Cubic Ni3AuS from first principles

Ni3AuS was built from Ni3AuO (Pm-3m) by replacing O by S.

How was it computed?
We optimised the atoms and lattice with plane-wave r2SCAN in VASP, keeping the symmetry. We then ran the hybrid HSE06 (VASP) on the result. For comparison we relaxed it with PBEsol (VASP).

Computing times, on virtual CPUs of a shared Intel Xeon server
Method | k-points | One run
r2SCAN (VASP) | 9×9×9 | not given
PBEsol (VASP) | 9×9×9 | not given
r2SCAN+rVV10 (VASP) | 9×9×9 | not given
HSE06 (VASP) | 8×8×8 | not given
PBEsol+DMFT (w2dynamics) | 16×16×16 | 6.8 min on 8 CPUs
One run is the wall time to compute the 5-atom cell from scratch, at fixed geometry with those k-points, plus any analysis of its bands, orbitals and charges, which differs between methods. HSE06 (VASP) takes its exact exchange from every second k-point along each axis. DMFT's k-points and times are for primitive cells, which can have fewer atoms, and one run covers its bands and all the iterations of its loop.

A machine-learned potential finds that this structure, once disturbed, distorts and gains at least 105 meV per atom. The properties listed below are for a state with no moment on Ni. The formation energy's elemental references include the S8 molecule. HSE06 tends to make a metal's bands too wide and its moments too large, so a GGA is often nearer to measurement. The density of states is a broadened average over interpolated bands, and can be 20% or more from the value at the Fermi level itself.

Where are the atoms?
data_Ni3AuS
_symmetry_space_group_name_H-M 'Pm-3m'
_symmetry_Int_Tables_number 221
_cell_length_a 4.104
_cell_length_b 4.104
_cell_length_c 4.104
_cell_angle_alpha 90
_cell_angle_beta 90
_cell_angle_gamma 90
loop_
_atom_site_label
_atom_site_fract_x
_atom_site_fract_y
_atom_site_fract_z
S1 0.5 0.5 0.5
Ni1 0 0.5 0.5
Au1 0 0 0

What is known of its stability?
At 0 K, SOGGA in the program VASP finds it unstable, with imaginary vibration at the zone centre (down to 132i cm⁻¹).

What does the calculation predict?
Formation energy (eV/atom): r2SCAN gives −0.010, PBEsol gives −0.017
Volume per atom (Å³): r2SCAN gives 13.83, PBEsol gives 13.53
Bulk modulus (GPa): r2SCAN gives 150, PBEsol gives 161
Density of states at E_F (states/eV per atom): r2SCAN gives 0.59, HSE06 gives 0.28, PBEsol gives 0.57
Shear modulus (GPa): r2SCAN gives 34, PBEsol gives 36

It has no band gap in r2SCAN, and the states at the Fermi level are mainly Ni d. It has none in HSE06 either. Dynamical mean-field theory (PBEsol+DMFT in w2dynamics; U = 8.9 eV and J = 0.93 eV on Ni d; a static U of 3 eV on S p) describes the paramagnet at 600 K. Such results depend on U and J, and some true Mott insulators stay metals. The paramagnet is a Fermi liquid. It has a mass enhancement of 1.8 and no large unscreened d moment.